LaNiP (I41md)

LaNiP was modelled from LaPtAs (I41md) by replacing Pt by Ni, then replacing As by P.

We optimised the atoms and lattice with plane-wave r2SCAN in our DFT code, keeping the symmetry. We then ran RPA@r2SCAN (VASP) on the result. For comparison we relaxed it with PBEsol (our DFT code) and the machine-learned potential MACE-MPA-0.

Computing times, on virtual CPUs of a shared AMD EPYC server
Method | k-points | One run
r2SCAN (our DFT code) | 9×9×9 | 68 s on 1 CPU
r2SCAN (VASP) | 9×9×9 | not given
PBEsol (our DFT code) | 9×9×9 | 39 s on 1 CPU
r2SCAN (VASP, second run) | 9×9×9 | not given
OFR2 (VASP) | 9×9×9 | not given
HSE06 (our DFT code) | 7×7×7 | 96 s on 4 CPUs
RPA@r2SCAN (VASP) | n/a | not given
MACE-MPA-0 | n/a | under 1 s on 1 CPU
PBEsol+DMFT (w2dynamics) | 8×8×8 | not given
One run is the wall time to compute the 6-atom cell from scratch, at fixed geometry with those k-points, plus any analysis of its bands, orbitals and charges, which differs between methods. The RPA's time for a cell covers about twenty starts of its program, on the primitive cell and several k-meshes, which count as one run. DMFT's k-points and times are for primitive cells, which can have fewer atoms, and one run covers its bands and all the iterations of its loop.

The properties listed below are for a state with no moment on Ni. The formation energy's elemental references include orthorhombic P. The RPA's numerical error is about 5 meV per atom in a crystal with a clear gap and 15 in one without, or at times three times that, so it doesn't resolve smaller differences. Its formation energies count from magnetic elements whose own energies can be 0.1 to 0.2 eV per atom off. The density of states is a broadened average over interpolated bands, and can be 20% or more from the value at the Fermi level itself.

The crystal is tetragonal (I41md). Its primitive cell in POSCAR format:
LaNiP
1.0
1.0536 -2.6734 2.8736
-1.0536 2.6734 2.8736
-5.3933 -5.2143 0
P La Ni
2 2 2
Direct
0.5839 0.4161 0.8322
0.3339 0.1661 0.3322
0.0022 0.9978 0.9957
0.7522 0.7478 0.4957
0.4141 0.5859 0.1717
0.1641 0.3359 0.6717

Property | r2SCAN | PBEsol | RPA@r2SCAN | MACE-MPA-0
Formation energy (eV/atom) | −1.268 | −1.214 | −1.185 | −1.187
Volume per atom (Å³) | 19.07 | 18.44 | n/a | 19.10
Bulk modulus (GPa) | n/a | 119 | n/a | 104
Density of states at E_F (states/eV per atom) | 0.43 | 0.51 | n/a | n/a
Shear modulus (GPa) | n/a | 54 | n/a | 52
Debye temperature from elasticity (K) | n/a | 354 | n/a | 349

It has no band gap in r2SCAN, and the states at the Fermi level are mainly La d and Ni d. Dynamical mean-field theory (PBEsol+DMFT in w2dynamics; U = 8.5 eV and J = 0.93 eV on Ni d; a static U of 2 eV on P p; no 4f states) describes the paramagnet at 600 K. Such results depend on U and J, and some true Mott insulators stay metals. The paramagnet is a Fermi liquid. It has a mass enhancement of 1.1 and no large unscreened d moment.

At 0 K, r2SCAN finds no imaginary vibration at the zone centre.